Relaxed structures: MnFePtNi5

In MnFePtNi5, one Mn atom in 4 was replaced by V, Mo or Re. All runs used one cell of 32 atoms, in which the atoms and the lattice relaxed.

MnFePtNi5 (Pmmm), spin-polarized, relaxed in r2SCAN:
{"group": "Pmmm", "cell": {"a": 3.583, "b": 5.108, "c": 5.13}, "sites": [["Fe", "1g", 0, 0.5, 0.5], ["Mn", "1a", 0, 0, 0], ["Ni", "1c", 0, 0, 0.5], ["Ni", "4v", 0.5, 0.247, 0.2612], ["Pt", "1e", 0, 0.5, 0]]}

V substituting for Mn in MnFePtNi5 (Pmmm), 1 in 4, spin-polarized, relaxed in r2SCAN:
{"group": "Fmmm", "cell": {"a": 10.207, "b": 10.24, "c": 14.36}, "sites": [["Fe", "8e", 0.25, 0.25, 0], ["Fe", "8f", 0.25, 0.25, 0.25], ["Mn", "4b", 0, 0, 0.5], ["Mn", "8i", 0, 0, 0.2517], ["Ni", "8c", 0, 0.25, 0.25], ["Ni", "8h", 0, 0.2464, 0], ["Ni", "32p", 0.1218, 0.1286, 0.1245], ["Ni", "32p", 0.124, 0.1312, 0.3757], ["Pt", "8d", 0.25, 0, 0.25], ["Pt", "8g", 0.2475, 0, 0], ["V", "4a", 0, 0, 0]]}

V substituting for Mn in MnFePtNi5 (Pmmm), 1 in 4, spin-polarized, relaxed in PBEsol:
{"group": "Fmmm", "cell": {"a": 10.129, "b": 10.144, "c": 14.211}, "sites": [["Fe", "8e", 0.25, 0.25, 0], ["Fe", "8f", 0.25, 0.25, 0.25], ["Mn", "4b", 0, 0, 0.5], ["Mn", "8i", 0, 0, 0.251], ["Ni", "8c", 0, 0.25, 0.25], ["Ni", "8h", 0, 0.2469, 0], ["Ni", "32p", 0.1216, 0.1284, 0.1246], ["Ni", "32p", 0.1232, 0.1305, 0.3754], ["Pt", "8d", 0.25, 0, 0.25], ["Pt", "8g", 0.2482, 0, 0], ["V", "4a", 0, 0, 0]]}

Mo substituting for Mn in MnFePtNi5 (Pmmm), 1 in 4, spin-polarized, relaxed in r2SCAN:
{"group": "Fmmm", "cell": {"a": 10.263, "b": 10.269, "c": 14.352}, "sites": [["Fe", "8e", 0.25, 0.25, 0], ["Fe", "8f", 0.25, 0.25, 0.25], ["Mn", "4b", 0, 0, 0.5], ["Mn", "8i", 0, 0, 0.2511], ["Mo", "4a", 0, 0, 0], ["Ni", "8c", 0, 0.25, 0.25], ["Ni", "8h", 0, 0.2481, 0], ["Ni", "32p", 0.1229, 0.1295, 0.1249], ["Ni", "32p", 0.1236, 0.1311, 0.3752], ["Pt", "8d", 0.25, 0, 0.25], ["Pt", "8g", 0.2487, 0, 0.5]]}

Mo substituting for Mn in MnFePtNi5 (Pmmm), 1 in 4, spin-polarized, relaxed in PBEsol:
{"group": "Fmmm", "cell": {"a": 10.176, "b": 10.185, "c": 14.206}, "sites": [["Fe", "8e", 0.25, 0.25, 0], ["Fe", "8f", 0.25, 0.25, 0.25], ["Mn", "4b", 0, 0, 0.5], ["Mn", "8i", 0, 0, 0.2507], ["Mo", "4a", 0, 0, 0], ["Ni", "8d", 0.25, 0, 0.25], ["Ni", "8g", 0.2486, 0, 0], ["Ni", "32p", 0.1292, 0.1226, 0.1249], ["Ni", "32p", 0.1304, 0.1228, 0.3749], ["Pt", "8c", 0, 0.25, 0.25], ["Pt", "8h", 0, 0.2481, 0.5]]}

Re substituting for Mn in MnFePtNi5 (Pmmm), 1 in 4, spin-polarized, relaxed in r2SCAN:
{"group": "Fmmm", "cell": {"a": 10.261, "b": 10.262, "c": 14.342}, "sites": [["Fe", "8e", 0.25, 0.25, 0], ["Fe", "8f", 0.25, 0.25, 0.25], ["Mn", "4b", 0, 0, 0.5], ["Mn", "8i", 0, 0, 0.2517], ["Ni", "8d", 0.25, 0, 0.25], ["Ni", "8g", 0.2473, 0, 0], ["Ni", "32p", 0.1287, 0.1223, 0.1244], ["Ni", "32p", 0.1314, 0.1237, 0.3754], ["Pt", "8c", 0, 0.25, 0.25], ["Pt", "8h", 0, 0.2488, 0.5], ["Re", "4a", 0, 0, 0]]}

Re substituting for Mn in MnFePtNi5 (Pmmm), 1 in 4, spin-polarized, relaxed in PBEsol:
{"group": "Fmmm", "cell": {"a": 10.174, "b": 10.19, "c": 14.194}, "sites": [["Fe", "8e", 0.25, 0.25, 0], ["Fe", "8f", 0.25, 0.25, 0.25], ["Mn", "4b", 0, 0, 0.5], ["Mn", "8i", 0, 0, 0.2518], ["Ni", "8d", 0.25, 0, 0.25], ["Ni", "8g", 0.2474, 0, 0], ["Ni", "32p", 0.1282, 0.1219, 0.1245], ["Ni", "32p", 0.1309, 0.123, 0.3752], ["Pt", "8c", 0, 0.25, 0.25], ["Pt", "8h", 0, 0.2481, 0.5], ["Re", "4a", 0, 0, 0]]}
